Ag2GaSn (P-6m2)

This crystal was built from Ag2InSn (P-6m2; itself made from Ag3Sn by substitution) by replacing In by Ga.

Structure relaxed by PBE in the program VASP. Relaxed separately: the machine-learned potential PET-MAD-S 1.6.

Computing times, on virtual CPUs of a shared Intel Xeon (Granite Rapids) server
Method | k-points | One run
PBE (VASP) | 14×14×4 | 80 s on 1 CPU
PET-MAD-S 1.6 | n/a | under 1 s on 1 CPU
One run is the wall time to compute the 4-atom cell from scratch, at fixed geometry with those k-points, plus any analysis of its bands, orbitals and charges, which differs between methods.

The density of states is a broadened average over interpolated bands, and can be 20% or more from the value at the Fermi level itself. In a related crystal, the mean Fermi velocity still moved on a denser k-mesh. The Fermi velocity is from interpolated bands, which at times puts it 10 to 20% too low.

Property | PBE | PET-MAD-S 1.6
Formation energy (eV/atom) | 0.060 | 0.121
Volume per atom (Å³) | 20.46 | 19.66
Bulk modulus (GPa) | n/a | 66
Density of states at E_F (states/eV per atom) | 0.38 | n/a
Mean Fermi velocity (10⁵ m/s) | 9.2 | n/a

It has no band gap in PBE.

At 0 K, PET-MAD-S 1.6 finds no imaginary vibration in a supercell of 64 atoms. In PBE it is unstable against its elements.

The crystal is hexagonal (P-6m2). Its primitive cell in extended XYZ format, in Å:
4
Lattice="0 1.613 -2.7939 0 1.613 2.7939 9.0798 0 0" pbc="T T T"
Ag 2.494 1.613 -0.931
Ag 6.586 1.613 -0.931
Ga 4.54 0 0
Sn 0 0 0